Relaxed structures: Al2NP

In Al2NP, every N atom was replaced by As or Sb. Each began in the structure of Al2NP, and the atoms and the lattice relaxed within its symmetry.

Al2NP (R-3m), relaxed in PBE (VASP):
{"group": "R-3m", "cell": {"a": 3.165, "c": 16.68}, "sites": [["Al", "6c", 0, 0, 0.2364], ["N", "3b", 0, 0, 0.5], ["P", "3a", 0, 0, 0]]}

Al2NP (R-3m), relaxed in PBE+D3(BJ) (Quantum ESPRESSO):
{"group": "R-3m", "cell": {"a": 3.128, "c": 16.555}, "sites": [["Al", "6c", 0, 0, 0.2363], ["N", "3b", 0, 0, 0.5], ["P", "3a", 0, 0, 0]]}

Al2AsP (R-3m), relaxed in PBE (VASP):
{"group": "R-3m", "cell": {"a": 3.636, "c": 18.31}, "sites": [["Al", "6c", 0, 0, 0.2553], ["As", "3b", 0, 0, 0.5], ["P", "3a", 0, 0, 0]]}

Al2AsP (R-3m), relaxed in PBE+D3(BJ) (Quantum ESPRESSO):
{"group": "R-3m", "cell": {"a": 3.592, "c": 18.078}, "sites": [["Al", "6c", 0, 0, 0.2551], ["As", "3b", 0, 0, 0.5], ["P", "3a", 0, 0, 0]]}

Al2SbP (R-3m), relaxed in PBE (VASP):
{"group": "R-3m", "cell": {"a": 3.708, "c": 20.041}, "sites": [["Al", "6c", 0, 0, 0.2646], ["P", "3a", 0, 0, 0], ["Sb", "3b", 0, 0, 0.5]]}

Al2SbP (R-3m), relaxed in PBE+D3(BJ) (Quantum ESPRESSO):
{"group": "R-3m", "cell": {"a": 3.658, "c": 19.747}, "sites": [["Al", "6c", 0, 0, 0.2641], ["P", "3a", 0, 0, 0], ["Sb", "3b", 0, 0, 0.5]]}
